Relaxed structures: TiPt8

The amount of Ge in TiPt8 was varied, by putting it in place of one Pt atom (next to 11 Pt and 1 Ti) in cells of 45, 27 and 18 atoms. In each cell the atoms and the lattice relaxed.

Ge substituting for Pt (next to 11 Pt and 1 Ti) in TiPt8 (I4/mmm), 2.5% Ge, relaxed in r2SCAN:
{"group": "Imm2", "cell": {"a": 8.385, "b": 19.474, "c": 8.357}, "sites": [["Ge", "2a", 0, 0, 0.3408], ["Pt", "2a", 0, 0, 0.6679], ["Pt", "4c", 0.1612, 0.5, 0.8387], ["Pt", "4c", 0.1615, 0.5, 0.1613], ["Pt", "4c", 0.1702, 0.5, 0.4986], ["Pt", "4d", 0, 0.1988, 0.3289], ["Pt", "4d", 0, 0.2002, 0.671], ["Pt", "4d", 0, 0.3998, 0.3289], ["Pt", "4d", 0, 0.4001, 0.6705], ["Pt", "8e", 0.1603, 0.0969, 0.1631], ["Pt", "8e", 0.1611, 0.2993, 0.1621], ["Pt", "8e", 0.1616, 0.1003, 0.8386], ["Pt", "8e", 0.162, 0.3003, 0.8383], ["Pt", "8e", 0.1703, 0.0999, 0.499], ["Pt", "8e", 0.1706, 0.3001, 0.5003], ["Ti", "2a", 0, 0, 0.9896], ["Ti", "4d", 0, 0.1995, 0.0006], ["Ti", "4d", 0, 0.3994, 0.9997]]}

Ge substituting for Pt (next to 11 Pt and 1 Ti) in TiPt8 (I4/mmm), 2.5% Ge, relaxed in PBEsol:
{"group": "Imm2", "cell": {"a": 8.329, "b": 19.393, "c": 8.304}, "sites": [["Ge", "2a", 0, 0, 0.66], ["Pt", "2a", 0, 0, 0.3316], ["Pt", "4c", 0.1616, 0.5, 0.1618], ["Pt", "4c", 0.162, 0.5, 0.8387], ["Pt", "4c", 0.1703, 0.5, 0.5013], ["Pt", "4d", 0, 0.1989, 0.6707], ["Pt", "4d", 0, 0.2002, 0.329], ["Pt", "4d", 0, 0.3998, 0.6711], ["Pt", "4d", 0, 0.4001, 0.3299], ["Pt", "8e", 0.1609, 0.0973, 0.8367], ["Pt", "8e", 0.1614, 0.2993, 0.8376], ["Pt", "8e", 0.162, 0.1003, 0.1616], ["Pt", "8e", 0.1623, 0.3003, 0.1621], ["Pt", "8e", 0.1701, 0.1, 0.5007], ["Pt", "8e", 0.1703, 0.3, 0.4998], ["Ti", "2a", 0, 0, 0.0095], ["Ti", "4d", 0, 0.1996, 0.9995], ["Ti", "4d", 0, 0.3995, 0.0004]]}

Ge substituting for Pt (next to 11 Pt and 1 Ti) in TiPt8 (I4/mmm), 2.5% Ge, relaxed in HSE06:
{"group": "Imm2", "cell": {"a": 8.369, "b": 19.353, "c": 8.341}, "sites": [["Ge", "2a", 0, 0, 0.658], ["Pt", "2a", 0, 0, 0.3322], ["Pt", "4c", 0.1613, 0.5, 0.8387], ["Pt", "4c", 0.1613, 0.5, 0.1612], ["Pt", "4c", 0.1697, 0.5, 0.502], ["Pt", "4d", 0, 0.1986, 0.671], ["Pt", "4d", 0, 0.2003, 0.3293], ["Pt", "4d", 0, 0.3999, 0.6714], ["Pt", "4d", 0, 0.4003, 0.3292], ["Pt", "8e", 0.1597, 0.0963, 0.837], ["Pt", "8e", 0.1608, 0.2993, 0.8382], ["Pt", "8e", 0.1612, 0.1004, 0.161], ["Pt", "8e", 0.1621, 0.3004, 0.1616], ["Pt", "8e", 0.1702, 0.0996, 0.5011], ["Pt", "8e", 0.1703, 0.3002, 0.4997], ["Ti", "2a", 0, 0, 0.0112], ["Ti", "4d", 0, 0.1995, 0.9991], ["Ti", "4d", 0, 0.3992, 0.0003]]}

Ge substituting for Pt (next to 11 Pt and 1 Ti) in TiPt8 (I4/mmm), 4.17% Ge, relaxed in r2SCAN:
{"group": "Imm2", "cell": {"a": 8.398, "b": 11.663, "c": 8.357}, "sites": [["Ge", "2a", 0, 0, 0.3438], ["Pt", "2a", 0, 0, 0.6694], ["Pt", "4c", 0.161, 0.5, 0.8393], ["Pt", "4c", 0.1614, 0.5, 0.1618], ["Pt", "4c", 0.17, 0.5, 0.4976], ["Pt", "4d", 0, 0.3316, 0.3272], ["Pt", "4d", 0, 0.3339, 0.67], ["Pt", "8e", 0.1601, 0.1603, 0.1635], ["Pt", "8e", 0.1619, 0.168, 0.8383], ["Pt", "8e", 0.1701, 0.1666, 0.4995], ["Ti", "2a", 0, 0, 0.99], ["Ti", "4d", 0, 0.3322, 0.0001]]}

Ge substituting for Pt (next to 11 Pt and 1 Ti) in TiPt8 (I4/mmm), 4.17% Ge, relaxed in PBEsol:
{"group": "Imm2", "cell": {"a": 8.339, "b": 11.622, "c": 8.305}, "sites": [["Ge", "2a", 0, 0, 0.3425], ["Pt", "2a", 0, 0, 0.6695], ["Pt", "4c", 0.1615, 0.5, 0.8388], ["Pt", "4c", 0.1619, 0.5, 0.1619], ["Pt", "4c", 0.1701, 0.5, 0.4979], ["Pt", "4d", 0, 0.3317, 0.3277], ["Pt", "4d", 0, 0.3339, 0.6698], ["Pt", "8e", 0.1606, 0.1611, 0.1637], ["Pt", "8e", 0.1623, 0.1679, 0.838], ["Pt", "8e", 0.1699, 0.1667, 0.4996], ["Ti", "2a", 0, 0, 0.9907], ["Ti", "4d", 0, 0.3323, 0]]}

Ge substituting for Pt (next to 11 Pt and 1 Ti) in TiPt8 (I4/mmm), 4.17% Ge, relaxed in HSE06:
{"group": "Imm2", "cell": {"a": 8.387, "b": 11.586, "c": 8.341}, "sites": [["Ge", "2a", 0, 0, 0.3454], ["Pt", "2a", 0, 0, 0.6697], ["Pt", "4c", 0.161, 0.5, 0.8394], ["Pt", "4c", 0.1611, 0.5, 0.1617], ["Pt", "4c", 0.1696, 0.5, 0.497], ["Pt", "4d", 0, 0.3315, 0.3269], ["Pt", "4d", 0, 0.3341, 0.6699], ["Pt", "8e", 0.1596, 0.1596, 0.1634], ["Pt", "8e", 0.1617, 0.1682, 0.8386], ["Pt", "8e", 0.1698, 0.1664, 0.4993], ["Ti", "2a", 0, 0, 0.9892], ["Ti", "4d", 0, 0.3323, 0.0002]]}

Ge substituting for Pt (next to 11 Pt and 1 Ti) in TiPt8 (I4/mmm), 6.25% Ge, relaxed in r2SCAN:
18
Lattice="-4.1792 4.226 1.9315 4.1792 4.226 1.9315 0 0.0018 -7.7295" pbc="T T T"
Ti 0 0.001 -3.865
Pt -0.002 2.783 -3.874
Pt -2.807 2.877 -3.946
Pt 2.845 5.544 -3.856
Pt -2.812 5.577 -3.933
Pt -0.031 5.649 -3.88
Pt -1.359 1.402 -1.942
Pt -1.455 4.227 -1.933
Pt 1.411 4.227 -1.933
Pt -1.359 7.052 -1.924
Pt -0.031 2.804 0.013
Pt 2.845 2.91 -0.011
Pt -0.002 5.671 0.008
Pt -2.812 2.876 0.066
Pt -2.807 5.577 0.08
Ge -1.31 4.226 1.932
Pt 1.416 4.226 1.932
Ti 4.092 4.226 1.932

Ge substituting for Pt (next to 11 Pt and 1 Ti) in TiPt8 (I4/mmm), 6.25% Ge, relaxed in PBEsol:
18
Lattice="-4.1529 4.1917 1.9274 4.1529 4.1917 1.9274 0 0.0008 -7.711" pbc="T T T"
Pt -0.003 2.765 -3.861
Pt -2.789 2.852 -3.923
Pt -2.795 5.542 -3.911
Pt -0.024 5.609 -3.864
Pt 2.821 5.509 -3.847
Pt -1.352 1.388 -1.937
Pt -1.439 4.192 -1.928
Pt 1.404 4.192 -1.928
Ti 4.151 4.192 -1.928
Pt -1.352 6.997 -1.919
Pt -0.024 2.776 0.008
Pt 2.821 2.875 -0.009
Pt -0.003 5.619 0.005
Pt -2.795 2.842 0.055
Pt -2.789 5.532 0.067
Ge -1.312 4.192 1.927
Pt 1.407 4.192 1.927
Ti 4.072 4.192 1.927

Ge substituting for Pt (next to 11 Pt and 1 Ti) in TiPt8 (I4/mmm), 6.25% Ge, relaxed in HSE06:
18
Lattice="-4.1739 4.2262 1.9166 4.1739 4.2262 1.9166 0 0 -7.6657" pbc="T T T"
Pt -2.803 2.876 -3.928
Pt -2.808 5.567 -3.913
Pt -0.039 5.635 -3.852
Ti 0 0 -3.833
Pt 0.001 2.779 -3.845
Pt 2.846 5.538 -3.821
Pt -1.355 1.405 -1.925
Pt -1.462 4.226 -1.916
Pt 1.405 4.226 -1.916
Pt -1.355 7.048 -1.908
Pt -0.039 2.817 0.019
Pt 2.846 2.914 -0.011
Pt 0.001 5.673 0.012
Pt -2.808 2.886 0.08
Pt -2.803 5.577 0.096
Ge -1.298 4.226 1.917
Pt 1.419 4.226 1.917
Ti 4.078 4.226 1.917
